Computed properties of Mn2Co3Ni5 (P4/mmm)

This crystal was built from Mn2Pt3Ni5 (P4/mmm; itself made from NiPt by substitution) by replacing Pt by Co.

The geometry is from PBEsol (VASP, 500 eV cutoff) under symmetry constraints. Single-point runs followed with r2SCAN (VASP). Values from the machine-learned potential MACE-MPA-0 follow a separate relaxation.

Computing times, on virtual CPUs of a shared Intel Xeon server
Method | k-points | One run
PBEsol (VASP) | 13×13×2 | not given
r2SCAN (VASP) | 13×13×2 | not given
MACE-MPA-0 | n/a | under 1 s on 1 CPU
PBEsol+DMFT (w2dynamics) | 16×16×2 | 19 min on 16 CPUs
One run is the wall time to compute the 10-atom cell from scratch, at fixed geometry with those k-points, plus any analysis of its bands, orbitals and charges, which differs between methods. DMFT's k-points and times are for primitive cells, which can have fewer atoms, and one run covers its bands and all the iterations of its loop.

The formation energy's elemental references include antiferromagnetic fcc Mn. The density of states is a broadened average over interpolated bands, and can be 20% or more from the value at the Fermi level itself. The spins were started parallel, and another order may lie lower.

The crystal is tetragonal (P4/mmm). Its primitive cell in POSCAR format:
Mn2Co3Ni5
1.0
2.4246 0 0
0 2.4246 0
0 0 17.834
Mn Ni Co
2 5 3
Direct
0 0 0.7996
0 0 0.2004
0.5 0.5 0.9002
0.5 0.5 0.0998
0.5 0.5 0.301
0.5 0.5 0.5
0.5 0.5 0.699
0 0 0
0 0 0.4008
0 0 0.5992

Property | Method and value
Formation energy (eV/atom) | PBEsol gives 0.030, MACE-MPA-0 gives 0.014
Spin moment per atom (μB) | PBEsol gives 1.12, r2SCAN gives 1.58
Volume per atom (Å³) | PBEsol gives 10.48, MACE-MPA-0 gives 11.25
Bulk modulus (GPa) | MACE-MPA-0 gives 157
Density of states at E_F (states/eV per atom) | PBEsol gives 1.33, r2SCAN gives 0.66

It has no band gap in PBEsol, and the states at the Fermi level are mainly Co d, Ni d and Mn d. Dynamical mean-field theory (PBEsol+DMFT in w2dynamics; U = 7.3 eV and J = 0.88 eV on Co d; U = 6 eV and J = 0.76 eV on Mn d; U = 8.5 eV and J = 0.93 eV on Ni d) describes the paramagnet at 600 K. Such results depend on U and J. The paramagnet is a bad metal, in which d electrons of Mn scatter too strongly to form quasiparticles, so it has no mass enhancement. It has unscreened d moments of up to 2.3 μB.

At 0 K, MACE-MPA-0 finds no imaginary vibration at the zone centre. In PBEsol it is unstable against its elements.